Crystal record: Zr2Co2Ag (Immm)

Zr2Co2Ag was derived from Zr2Co2Cu (Immm) by replacing Cu by Ag.

How was it computed?
r2SCAN: meta-GGA DFT (our DFT code), gave the structure
PBEsol: plane-wave DFT (our DFT code), relaxed for itself
PET-OMat-S: machine-learned potential, relaxed for itself
AM05: plane-wave DFT (VASP), at the r2SCAN geometry

Computing times, on virtual CPUs of a shared AMD EPYC server
Method | k-points | One run
r2SCAN (our DFT code) | 11×11×11 | 1.8 min on 2 CPUs
PBEsol (our DFT code) | 11×11×11 | 2.1 min on 1 CPU
AM05 (VASP) | 11×11×11 | not given
r2SCAN (our DFT code, second run) | 11×11×11 | 1.9 min on 1 CPU
PET-OMat-S | n/a | under 1 s on 1 CPU
One run is the wall time to compute the 5-atom cell from scratch, at fixed geometry with those k-points, plus any analysis of its bands, orbitals and charges, which differs between methods.

r2SCAN tends to overstate a metal's moments. The density of states is a broadened average over interpolated bands, and can be 20% or more from the value at the Fermi level itself. The spins were started parallel, and another order may lie lower.

What does the calculation predict?
Property | Method and value
Formation energy (eV/atom) | r2SCAN gives −0.128, PBEsol gives −0.227, PET-OMat-S gives −0.201
Spin moment per atom (μB) | r2SCAN gives 0.15, PBEsol gives 0.05, AM05 gives 0.07
Volume per atom (Å³) | r2SCAN gives 16.55, PBEsol gives 15.95, PET-OMat-S gives 16.60
Bulk modulus (GPa) | PBEsol gives 154, PET-OMat-S gives 135
Density of states at E_F (states/eV per atom) | r2SCAN gives 0.56, PBEsol gives 0.90, AM05 gives 0.92
Shear modulus (GPa) | PBEsol gives 35, PET-OMat-S gives 27
Debye temperature from elasticity (K) | PBEsol gives 271, PET-OMat-S gives 239

It has no band gap in r2SCAN, and the states at the Fermi level are mainly Zr d and Co d. The hybrid HSE06 in our DFT code has no result, as it relaxes the crystal to another structure.

What is known of its stability?
At 0 K, r2SCAN finds no imaginary vibration at the zone centre.

Where are the atoms?
Orthorhombic, Immm (No. 71), with a = 4.260 Å, b = 5.278 Å, c = 7.362 Å
Co 4g (0, 0.293, 0)
Ag 2b (1/2, 0, 0)
Zr 4i (0, 0, 0.288)